Relaxed structures: AgCu3Al2

In AgCu3Al2, every Al atom was replaced by Ga, In or Pt. Each began in the structure of AgCu3Al2, and the atoms and the lattice relaxed within its symmetry.

AgCu3Al2 (P3m1), relaxed in r2SCAN-L (VASP):
{"group": "P3m1", "cell": {"a": 2.76, "c": 12.704}, "sites": [["Ag", "1b", "1/3", "2/3", 0.6693], ["Al", "1a", 0, 0, 0.0069], ["Al", "1a", 0, 0, 0.484], ["Cu", "1b", "1/3", "2/3", 0.1665], ["Cu", "1c", "2/3", "1/3", 0.3252], ["Cu", "1c", "2/3", "1/3", 0.8481]]}

AgCu3Al2 (P3m1), relaxed in SCAN (VASP):
{"group": "P3m1", "cell": {"a": 2.755, "c": 12.375}, "sites": [["Ag", "1b", "1/3", "2/3", 0.6682], ["Al", "1a", 0, 0, 0.0072], ["Al", "1a", 0, 0, 0.4844], ["Cu", "1b", "1/3", "2/3", 0.1666], ["Cu", "1c", "2/3", "1/3", 0.3256], ["Cu", "1c", "2/3", "1/3", 0.848]]}

AgCu3Ga2 (P3m1), relaxed in PBEsol (our DFT code):
{"group": "P3m1", "cell": {"a": 2.748, "c": 12.573}, "sites": [["Ag", "1b", "1/3", "2/3", 0.6716], ["Cu", "1b", "1/3", "2/3", 0.1676], ["Cu", "1c", "2/3", "1/3", 0.3232], ["Cu", "1c", "2/3", "1/3", 0.8466], ["Ga", "1a", 0, 0, 0.0066], ["Ga", "1a", 0, 0, 0.4845]]}

AgCu3Ga2 (P3m1), relaxed in r2SCAN-L (VASP):
{"group": "P3m1", "cell": {"a": 2.788, "c": 12.745}, "sites": [["Ag", "1b", "1/3", "2/3", 0.6727], ["Cu", "1b", "1/3", "2/3", 0.1673], ["Cu", "1c", "2/3", "1/3", 0.3219], ["Cu", "1c", "2/3", "1/3", 0.8483], ["Ga", "1a", 0, 0, 0.0074], ["Ga", "1a", 0, 0, 0.4825]]}

AgCu3Ga2 (P3m1), relaxed in SCAN (VASP):
{"group": "P3m1", "cell": {"a": 2.749, "c": 12.585}, "sites": [["Ag", "1b", "1/3", "2/3", 0.6724], ["Cu", "1b", "1/3", "2/3", 0.1666], ["Cu", "1c", "2/3", "1/3", 0.3226], ["Cu", "1c", "2/3", "1/3", 0.8486], ["Ga", "1a", 0, 0, 0.0062], ["Ga", "1a", 0, 0, 0.4835]]}

AgCu3In2 (P3m1), unstable to distortion according to a learned potential, relaxed in PBEsol (our DFT code):
{"group": "P3m1", "cell": {"a": 2.96, "c": 12.778}, "sites": [["Ag", "1b", "1/3", "2/3", 0.6781], ["Cu", "1b", "1/3", "2/3", 0.1757], ["Cu", "1c", "2/3", "1/3", 0.3159], ["Cu", "1c", "2/3", "1/3", 0.8382], ["In", "1a", 0, 0, 0.0062], ["In", "1a", 0, 0, 0.486]]}

AgCu3In2 (P3m1), unstable to distortion according to a learned potential, relaxed in r2SCAN-L (VASP):
{"group": "P3m1", "cell": {"a": 3.017, "c": 12.959}, "sites": [["Ag", "1b", "1/3", "2/3", 0.6792], ["Cu", "1b", "1/3", "2/3", 0.176], ["Cu", "1c", "2/3", "1/3", 0.3144], ["Cu", "1c", "2/3", "1/3", 0.839], ["In", "1a", 0, 0, 0.0066], ["In", "1a", 0, 0, 0.4847]]}

AgCu3In2 (P3m1), unstable to distortion according to a learned potential, relaxed in SCAN (VASP):
{"group": "P3m1", "cell": {"a": 2.97, "c": 12.804}, "sites": [["Ag", "1b", "1/3", "2/3", 0.6792], ["Cu", "1b", "1/3", "2/3", 0.1746], ["Cu", "1c", "2/3", "1/3", 0.3145], ["Cu", "1c", "2/3", "1/3", 0.84], ["In", "1a", 0, 0, 0.0066], ["In", "1a", 0, 0, 0.4851]]}

AgCu3Pt2 (P3m1), relaxed in PBEsol (our DFT code):
{"group": "P3m1", "cell": {"a": 2.702, "c": 12.91}, "sites": [["Ag", "1b", "1/3", "2/3", 0.673], ["Cu", "1b", "1/3", "2/3", 0.1718], ["Cu", "1c", "2/3", "1/3", 0.3215], ["Cu", "1c", "2/3", "1/3", 0.8418], ["Pt", "1a", 0, 0, 0.0065], ["Pt", "1a", 0, 0, 0.4855]]}

AgCu3Pt2 (P3m1), relaxed in r2SCAN-L (VASP):
{"group": "P3m1", "cell": {"a": 2.745, "c": 13.085}, "sites": [["Ag", "1b", "1/3", "2/3", 0.6732], ["Cu", "1b", "1/3", "2/3", 0.1719], ["Cu", "1c", "2/3", "1/3", 0.3209], ["Cu", "1c", "2/3", "1/3", 0.8426], ["Pt", "1a", 0, 0, 0.0069], ["Pt", "1a", 0, 0, 0.4845]]}

AgCu3Pt2 (P3m1), relaxed in SCAN (VASP):
{"group": "P3m1", "cell": {"a": 2.692, "c": 12.934}, "sites": [["Ag", "1b", "1/3", "2/3", 0.673], ["Cu", "1b", "1/3", "2/3", 0.1722], ["Cu", "1c", "2/3", "1/3", 0.3212], ["Cu", "1c", "2/3", "1/3", 0.8427], ["Pt", "1a", 0, 0, 0.0069], ["Pt", "1a", 0, 0, 0.4838]]}

AgCu3Ga2 (P3m1), held on the lattice of AgCu3Al2, relaxed in r2SCAN (our DFT code):
{"group": "P3m1", "cell": {"a": 2.748, "c": 12.618}, "sites": [["Ag", "1b", "1/3", "2/3", 0.6721], ["Cu", "1b", "1/3", "2/3", 0.1674], ["Cu", "1c", "2/3", "1/3", 0.3226], ["Cu", "1c", "2/3", "1/3", 0.8475], ["Ga", "1a", 0, 0, 0.0069], ["Ga", "1a", 0, 0, 0.4835]]}

AgCu3Ga2 (P3m1), held on the lattice of AgCu3Al2, relaxed in PBEsol (our DFT code):
{"group": "P3m1", "cell": {"a": 2.744, "c": 12.514}, "sites": [["Ag", "1b", "1/3", "2/3", 0.6714], ["Cu", "1b", "1/3", "2/3", 0.1676], ["Cu", "1c", "2/3", "1/3", 0.3233], ["Cu", "1c", "2/3", "1/3", 0.8466], ["Ga", "1a", 0, 0, 0.0066], ["Ga", "1a", 0, 0, 0.4846]]}

AgCu3Ga2 (P3m1), held on the lattice of AgCu3Al2, relaxed in r2SCAN-L (VASP):
{"group": "P3m1", "cell": {"a": 2.76, "c": 12.705}, "sites": [["Ag", "1b", "1/3", "2/3", 0.6722], ["Cu", "1b", "1/3", "2/3", 0.1673], ["Cu", "1c", "2/3", "1/3", 0.3224], ["Cu", "1c", "2/3", "1/3", 0.8478], ["Ga", "1a", 0, 0, 0.0072], ["Ga", "1a", 0, 0, 0.4831]]}

AgCu3Ga2 (P3m1), held on the lattice of AgCu3Al2, relaxed in SCAN (VASP):
{"group": "P3m1", "cell": {"a": 2.755, "c": 12.373}, "sites": [["Ag", "1b", "1/3", "2/3", 0.6702], ["Cu", "1b", "1/3", "2/3", 0.169], ["Cu", "1c", "2/3", "1/3", 0.324], ["Cu", "1c", "2/3", "1/3", 0.8472], ["Ga", "1a", 0, 0, 0.0075], ["Ga", "1a", 0, 0, 0.4821]]}
